Relaxed structures: Ge3Si3N8

One point defect at a time was put into Ge3Si3N8: N vacancy (next to 2 Ge and 1 Si); N vacancy (next to 1 Ge and 2 Si); Ge vacancy. The perfect cell has 28 atoms. Its lattice was held, and the atoms relaxed.

Ge3Si3N8 (R3), relaxed in LDA (GPAW):
{"group": "R3", "cell": {"a": 9.341, "c": 5.736}, "sites": [["Ge", "9b", 0.1671, 0.7119, 0.5833], ["N", "3a", 0, 0, 0.4424], ["N", "3a", 0, 0, 0.9419], ["N", "9b", 0.1405, 0.3495, 0.3419], ["N", "9b", 0.1518, 0.7962, 0.8639], ["Si", "9b", 0.1668, 0.4599, 0.0828]]}

A neutral N vacancy (next to 2 Ge and 1 Si) in Ge3Si3N8 (R3), 28-atom cell, spin-polarized, relaxed in LDA (GPAW):
27
Lattice="4.6706 2.6966 -3.8238 -4.6706 2.6966 -3.8238 0 5.3932 3.8238" pbc="T T T"
N 0.002 5.436 -7.304
N 0.008 5.379 -4.438
Si -1.158 4.052 -4.264
Si 1.734 5.04 -4.252
Si -0.539 7.074 -4.341
Ge 2.909 2.354 -3.337
N -2.362 4.364 -3.087
N 0.287 7.907 -3.051
N 2.013 3.907 -2.971
Si -2.893 7.769 -2.375
N 4.374 5.245 -2.027
N -2.295 1.691 -1.932
N -2.112 9.273 -1.922
N -0.017 5.369 -1.584
Ge -1.803 5.023 -1.469
Ge 0.566 7.081 -1.427
Ge 1.177 3.996 -1.291
N -2.601 6.634 -1.114
N 2.376 7.065 -1.137
N -1.998 3.782 -0.088
N 2.469 4.483 -0.032
N -0.327 7.933 0.009
Ge 0.502 1.831 0.214
Ge -3.48 6.783 0.486
N 0.023 5.346 1.263
Si -1.144 4.013 1.436
Si -0.624 6.967 1.456

A neutral N vacancy (next to 1 Ge and 2 Si) in Ge3Si3N8 (R3), 28-atom cell, spin-polarized, relaxed in LDA (GPAW):
27
Lattice="4.6706 2.6966 -3.8238 -4.6706 2.6966 -3.8238 0 5.3932 3.8238" pbc="T T T"
N 0.015 5.501 -7.27
N -0.004 5.293 -4.367
Si -1.215 4.005 -4.285
Si 1.747 5.043 -4.306
Si -0.553 6.971 -4.237
N 2.157 3.951 -3.021
N -2.373 4.351 -3.047
N 0.259 7.926 -3.032
Si -0.584 1.676 -2.375
N -2.289 1.665 -1.96
N -2.056 9.213 -1.987
N 0.011 5.398 -1.561
Ge -1.772 5.034 -1.475
Ge 1.208 4.032 -1.443
Ge 0.614 7.1 -1.432
N 0.261 2.509 -1.155
N -2.715 6.586 -1.164
N 2.463 6.98 -1.175
N -2.107 3.845 -0.096
N 2.395 4.364 -0.052
N -0.338 7.927 -0.06
Ge -3.493 6.807 0.483
Ge 2.959 7.71 0.46
Ge 0.412 1.926 0.642
Si -1.107 4.062 1.307
N 0.013 5.409 1.267
Si 1.742 5.069 1.416

A neutral Ge vacancy in Ge3Si3N8 (R3), 28-atom cell, spin-polarized, relaxed in LDA (GPAW):
27
Lattice="4.6706 2.6966 -3.8238 -4.6706 2.6966 -3.8238 0 5.3932 3.8238" pbc="T T T"
N 0.007 5.376 -7.252
N 0 5.397 -4.421
Si -1.127 4.018 -4.294
Si 1.736 5.07 -4.3
Si -0.587 7.079 -4.294
Ge 1.171 9.372 -3.296
N 2.021 3.905 -3.052
N -2.296 4.424 -3.06
N 0.19 7.887 -3.012
Si 3.499 6.73 -2.385
N 4.323 5.227 -2.004
N -2.031 9.219 -1.979
N -2.279 1.626 -1.931
N 0.049 5.512 -1.634
Ge 1.148 4.087 -1.443
Ge -1.7 5.084 -1.447
N 0.27 2.484 -1.13
N -2.595 6.656 -1.089
N 2.376 6.945 -1.125
N -2.095 3.872 -0.07
N 2.37 4.417 -0.072
N -0.316 8.01 0.027
Ge 2.881 7.701 0.424
Ge 0.579 1.69 0.476
N 0.005 5.371 1.239
Si 1.753 5.074 1.438
Si -0.575 7.065 1.411
